Relaxed structures: HfZr3C4

Biaxial strain was applied to HfZr3C4 in the (110) plane. Positive strain is tensile. The atoms and the rest of the lattice relaxed, so that the only stress is the imposed one.

HfZr3C4 (Pm-3m), -2.4% biaxial strain in the (110) plane, relaxed in PBEsol:
{"group": "Cmmm", "cell": {"a": 6.423, "b": 6.67, "c": 4.542}, "sites": [["C", "2a", 0, 0, 0], ["C", "2b", 0, 0.5, 0], ["C", "4f", 0.25, 0.25, 0.5], ["Hf", "2d", 0, 0, 0.5], ["Zr", "2c", 0, 0.5, 0.5], ["Zr", "4e", 0.25, 0.25, 0]]}

HfZr3C4 (Pm-3m), -1.2% biaxial strain in the (110) plane, relaxed in PBEsol:
{"group": "Cmmm", "cell": {"a": 6.502, "b": 6.624, "c": 4.598}, "sites": [["C", "2a", 0, 0, 0], ["C", "2b", 0, 0.5, 0], ["C", "4f", 0.25, 0.25, 0.5], ["Hf", "2d", 0, 0, 0.5], ["Zr", "2c", 0, 0.5, 0.5], ["Zr", "4e", 0.25, 0.25, 0]]}

HfZr3C4 (Pm-3m), +1.2% biaxial strain in the (110) plane, relaxed in PBEsol:
{"group": "Cmmm", "cell": {"a": 6.54, "b": 6.66, "c": 4.709}, "sites": [["C", "2a", 0, 0, 0], ["C", "2b", 0, 0.5, 0], ["C", "4f", 0.25, 0.25, 0.5], ["Hf", "2d", 0, 0, 0.5], ["Zr", "2c", 0, 0.5, 0.5], ["Zr", "4e", 0.25, 0.25, 0]]}

HfZr3C4 (Pm-3m), +2.4% biaxial strain in the (110) plane, relaxed in PBEsol:
{"group": "Cmmm", "cell": {"a": 6.501, "b": 6.739, "c": 4.765}, "sites": [["C", "2a", 0, 0, 0], ["C", "2b", 0, 0.5, 0], ["C", "4f", 0.25, 0.25, 0.5], ["Hf", "2d", 0, 0, 0.5], ["Zr", "2c", 0, 0.5, 0.5], ["Zr", "4e", 0.25, 0.25, 0]]}

HfZr3C4 (Pm-3m), +2.4% biaxial strain in the (110) plane, relaxed in r2SCAN:
{"group": "Cmmm", "cell": {"a": 6.564, "b": 6.797, "c": 4.806}, "sites": [["C", "2a", 0, 0, 0], ["C", "2b", 0, 0.5, 0], ["C", "4f", 0.25, 0.25, 0.5], ["Hf", "2d", 0, 0, 0.5], ["Zr", "2c", 0, 0.5, 0.5], ["Zr", "4e", 0.25, 0.25, 0]]}

HfZr3C4 (Pm-3m), +2.4% biaxial strain in the (110) plane, other dimensions held, relaxed in PBEsol:
{"group": "Cmmm", "cell": {"a": 6.581, "b": 6.739, "c": 4.765}, "sites": [["C", "2a", 0, 0, 0], ["C", "2b", 0, 0.5, 0], ["C", "4f", 0.25, 0.25, 0.5], ["Hf", "2d", 0, 0, 0.5], ["Zr", "2c", 0, 0.5, 0.5], ["Zr", "4e", 0.25, 0.25, 0]]}
